Relaxed structures: LaFeSnN

In LaFeSnN, the spins of the Fe atoms were started parallel, alternating in sign from one plane of Fe to the next, or absent. Indices refer to the conventional cell of the ordered crystal (P4/nmm). The atoms, the lattice and the sizes of the moments relaxed in each state.

LaFeSnN (P4/nmm), spins ferromagnetic, relaxed in PBEsol (VASP):
{"group": "P4/nmm", "origin": 2, "cell": {"a": 3.803, "c": 9.86}, "sites": [["Fe", "2a", 0.25, 0.75, 0], ["La", "2c", 0.25, 0.25, 0.6297], ["N", "2c", 0.25, 0.25, 0.3908], ["Sn", "2c", 0.25, 0.25, 0.1713]]}

LaFeSnN (P4/nmm), spins alternating (001) planes, relaxed in r2SCAN (VASP):
{"group": "P4/nmm", "origin": 2, "cell": {"a": 3.867, "c": 9.948}, "sites": [["Fe", "2a", 0.25, 0.75, 0], ["La", "2c", 0.25, 0.25, 0.63], ["N", "2c", 0.25, 0.25, 0.3915], ["Sn", "2c", 0.25, 0.25, 0.1738]]}

LaFeSnN (P4/nmm), spins alternating (001) planes, relaxed in PBEsol (VASP):
{"group": "P4/nmm", "origin": 2, "cell": {"a": 3.801, "c": 9.874}, "sites": [["Fe", "2a", 0.25, 0.75, 0], ["La", "2c", 0.25, 0.25, 0.6295], ["N", "2c", 0.25, 0.25, 0.3908], ["Sn", "2c", 0.25, 0.25, 0.1716]]}

LaFeSnN (P4/nmm), spins alternating (100) planes, relaxed in r2SCAN (VASP):
{"group": "P4/nmm", "origin": 2, "cell": {"a": 3.925, "c": 9.794}, "sites": [["Fe", "2a", 0.25, 0.75, 0], ["La", "2c", 0.25, 0.25, 0.3684], ["N", "2c", 0.25, 0.25, 0.6073], ["Sn", "2c", 0.25, 0.25, 0.8304]]}

LaFeSnN (P4/nmm), spins alternating (100) planes, relaxed in PBEsol (VASP):
{"group": "P4/nmm", "origin": 2, "cell": {"a": 3.842, "c": 9.745}, "sites": [["Fe", "2a", 0.25, 0.75, 0], ["La", "2c", 0.25, 0.25, 0.3682], ["N", "2c", 0.25, 0.25, 0.608], ["Sn", "2c", 0.25, 0.25, 0.8317]]}

LaFeSnN (started in P4/nmm), spins alternating (110) planes, relaxed in r2SCAN (VASP):
{"group": "Cmme", "cell": {"a": 5.477, "b": 5.575, "c": 9.835}, "sites": [["Fe", "4a", 0.25, 0, 0], ["La", "4g", 0, 0.25, 0.3692], ["N", "4g", 0, 0.25, 0.6091], ["Sn", "4g", 0, 0.25, 0.8279]]}

LaFeSnN (started in P4/nmm), spins alternating (110) planes, relaxed in PBEsol (VASP):
{"group": "Cmme", "cell": {"a": 5.339, "b": 5.489, "c": 9.755}, "sites": [["Fe", "4a", 0.25, 0, 0], ["La", "4g", 0, 0.25, 0.3687], ["N", "4g", 0, 0.25, 0.6093], ["Sn", "4g", 0, 0.25, 0.8309]]}

LaFeSnN (P4/nmm), no spin, relaxed in r2SCAN (VASP):
{"group": "P4/nmm", "origin": 2, "cell": {"a": 3.928, "c": 9.473}, "sites": [["Fe", "2a", 0.25, 0.75, 0], ["La", "2c", 0.25, 0.25, 0.6361], ["N", "2c", 0.25, 0.25, 0.3888], ["Sn", "2c", 0.25, 0.25, 0.1587]]}

LaFeSnN (P4/nmm), no spin, relaxed in PBEsol (VASP):
{"group": "P4/nmm", "origin": 2, "cell": {"a": 3.848, "c": 9.56}, "sites": [["Fe", "2a", 0.25, 0.75, 0], ["La", "2c", 0.25, 0.25, 0.6341], ["N", "2c", 0.25, 0.25, 0.3897], ["Sn", "2c", 0.25, 0.25, 0.1627]]}
